Relaxed structures: HfN

Films of HfN with (11-20) faces were cut to different thicknesses. Each has the bulk's composition, and bare surfaces. The in-plane lattice was held at the bulk's, and all atoms relaxed.

The (11-20) surface of HfN (P63/mmc), 4.7 Å film, relaxed in r2SCAN:
24
Lattice="10.6861 0 0 0 5.4913 0 0 0 16.1531" pbc="T T F"
Hf 8.015 0.47 6.537
Hf 0 2.746 6.491
Hf 5.343 2.746 6.491
Hf 2.672 5.021 6.537
N 1.246 1.014 6.593
N 4.097 1.014 6.593
N 6.589 4.478 6.593
N 9.44 4.478 6.593
Hf 0 0 8.077
Hf 5.343 0 8.077
N 6.545 1.82 8.077
N 9.484 1.82 8.077
Hf 2.672 1.99 8.077
Hf 8.015 3.501 8.077
N 1.202 3.671 8.077
N 4.141 3.671 8.077
Hf 8.015 0.47 9.616
N 1.246 1.014 9.56
N 4.097 1.014 9.56
N 6.589 4.478 9.56
N 9.44 4.478 9.56
Hf 2.672 5.021 9.616
Hf 0 2.746 9.662
Hf 5.343 2.746 9.662

The (11-20) surface of HfN (P63/mmc), 4.7 Å film, relaxed in PBEsol:
24
Lattice="10.6078 0 0 0 5.4611 0 0 0 16.1531" pbc="T T F"
Hf 0 2.731 6.522
Hf 5.304 2.731 6.522
Hf 7.956 0.511 6.569
N 1.246 1.001 6.587
N 4.057 1.001 6.587
N 6.55 4.46 6.587
N 9.361 4.46 6.587
Hf 2.652 4.95 6.569
Hf 0 0 8.077
Hf 5.304 0 8.077
N 6.516 1.806 8.077
N 9.395 1.806 8.077
Hf 2.652 1.965 8.077
Hf 7.956 3.496 8.077
N 1.212 3.655 8.077
N 4.091 3.655 8.077
Hf 7.956 0.511 9.585
N 1.246 1.001 9.566
N 4.057 1.001 9.566
Hf 0 2.731 9.631
Hf 5.304 2.731 9.631
N 6.55 4.46 9.566
N 9.361 4.46 9.566
Hf 2.652 4.95 9.585

The (11-20) surface of HfN (P63/mmc), 6.3 Å film, relaxed in r2SCAN:
32
Lattice="10.6861 0 0 0 5.4913 0 0 0 17.7297" pbc="T T F"
Hf 8.015 0.482 6.527
Hf 2.672 5.009 6.527
N 1.236 0.989 6.603
N 4.107 0.989 6.603
Hf 0 2.746 6.557
Hf 5.343 2.746 6.557
N 6.579 4.502 6.603
N 9.45 4.502 6.603
Hf 0 0 8.007
Hf 5.343 0 8.007
N 6.591 1.783 7.979
N 9.438 1.783 7.979
N 1.248 3.708 7.979
N 4.095 3.708 7.979
Hf 2.672 1.963 8.082
Hf 8.015 3.528 8.082
Hf 8.015 0.782 9.648
Hf 2.672 4.709 9.648
Hf 0 2.746 9.723
Hf 5.343 2.746 9.723
N 1.248 0.962 9.751
N 4.095 0.962 9.751
N 6.591 4.529 9.751
N 9.438 4.529 9.751
N 6.579 1.756 11.127
N 9.45 1.756 11.127
N 1.236 3.735 11.127
N 4.107 3.735 11.127
Hf 0 0 11.173
Hf 5.343 0 11.173
Hf 2.672 2.263 11.203
Hf 8.015 3.228 11.203

The (11-20) surface of HfN (P63/mmc), 6.3 Å film, relaxed in PBEsol:
32
Lattice="10.6078 0 0 0 5.4611 0 0 0 17.7297" pbc="T T F"
Hf 7.956 0.502 6.543
Hf 2.652 4.96 6.543
N 1.236 0.98 6.603
N 4.068 0.98 6.603
Hf 0 2.731 6.596
Hf 5.304 2.731 6.596
N 6.54 4.481 6.603
N 9.372 4.481 6.603
Hf 0 0 8.017
Hf 5.304 0 8.017
N 6.563 1.769 7.987
N 9.349 1.769 7.987
N 1.259 3.692 7.987
N 4.045 3.692 7.987
Hf 2.652 1.953 8.085
Hf 7.956 3.508 8.085
Hf 7.956 0.778 9.645
Hf 2.652 4.684 9.645
N 1.259 0.961 9.742
N 4.045 0.961 9.742
Hf 0 2.731 9.713
Hf 5.304 2.731 9.713
N 6.563 4.5 9.742
N 9.349 4.5 9.742
Hf 0 0 11.134
Hf 5.304 0 11.134
N 6.54 1.75 11.127
N 9.372 1.75 11.127
N 1.236 3.711 11.127
N 4.068 3.711 11.127
Hf 2.652 2.229 11.187
Hf 7.956 3.232 11.187

The (11-20) surface of HfN (P63/mmc), 7.9 Å film, relaxed in r2SCAN:
40
Lattice="10.6861 0 0 0 5.4913 0 0 0 19.3063" pbc="T T F"
Hf 0 2.746 6.516
Hf 5.343 2.746 6.516
Hf 8.015 0.529 6.552
N 1.241 0.98 6.604
N 4.102 0.98 6.604
N 6.584 4.511 6.604
N 9.445 4.511 6.604
Hf 2.672 4.962 6.552
Hf 0 0 8.029
Hf 5.343 0 8.029
N 6.592 1.809 7.972
N 9.437 1.809 7.972
N 1.249 3.682 7.972
N 4.094 3.682 7.972
Hf 2.672 1.923 8.058
Hf 8.015 3.569 8.058
Hf 8.015 0.836 9.653
N 1.272 0.985 9.653
N 4.071 0.985 9.653
Hf 0 2.746 9.653
Hf 5.343 2.746 9.653
N 6.615 4.506 9.653
N 9.414 4.506 9.653
Hf 2.672 4.656 9.653
Hf 2.672 1.923 11.248
Hf 8.015 3.569 11.248
Hf 0 0 11.277
Hf 5.343 0 11.277
N 6.592 1.809 11.335
N 9.437 1.809 11.335
N 1.249 3.682 11.335
N 4.094 3.682 11.335
N 1.241 0.98 12.702
N 4.102 0.98 12.702
N 6.584 4.511 12.702
N 9.445 4.511 12.702
Hf 8.015 0.529 12.754
Hf 0 2.746 12.79
Hf 5.343 2.746 12.79
Hf 2.672 4.962 12.754

The (11-20) surface of HfN (P63/mmc), 7.9 Å film, relaxed in PBEsol:
40
Lattice="10.6078 0 0 0 5.4611 0 0 0 19.3063" pbc="T T F"
Hf 7.956 0.548 6.582
N 1.238 0.97 6.604
N 4.066 0.97 6.604
Hf 0 2.731 6.564
Hf 5.304 2.731 6.564
N 6.541 4.491 6.604
N 9.37 4.491 6.604
Hf 2.652 4.913 6.582
Hf 0 0 8.042
Hf 5.304 0 8.042
N 6.561 1.797 7.992
N 9.351 1.797 7.992
N 1.257 3.664 7.992
N 4.047 3.664 7.992
Hf 2.652 1.912 8.061
Hf 7.956 3.549 8.061
Hf 7.956 0.825 9.653
N 1.279 0.978 9.653
N 4.025 0.978 9.653
Hf 0 2.731 9.653
Hf 5.304 2.731 9.653
N 6.583 4.483 9.653
N 9.329 4.483 9.653
Hf 2.652 4.636 9.653
Hf 2.652 1.912 11.246
Hf 7.956 3.549 11.246
Hf 0 0 11.264
Hf 5.304 0 11.264
N 6.561 1.797 11.314
N 9.351 1.797 11.314
N 1.257 3.664 11.314
N 4.047 3.664 11.314
Hf 7.956 0.548 12.725
N 1.238 0.97 12.702
N 4.066 0.97 12.702
Hf 0 2.731 12.742
Hf 5.304 2.731 12.742
N 6.541 4.491 12.702
N 9.37 4.491 12.702
Hf 2.652 4.913 12.725
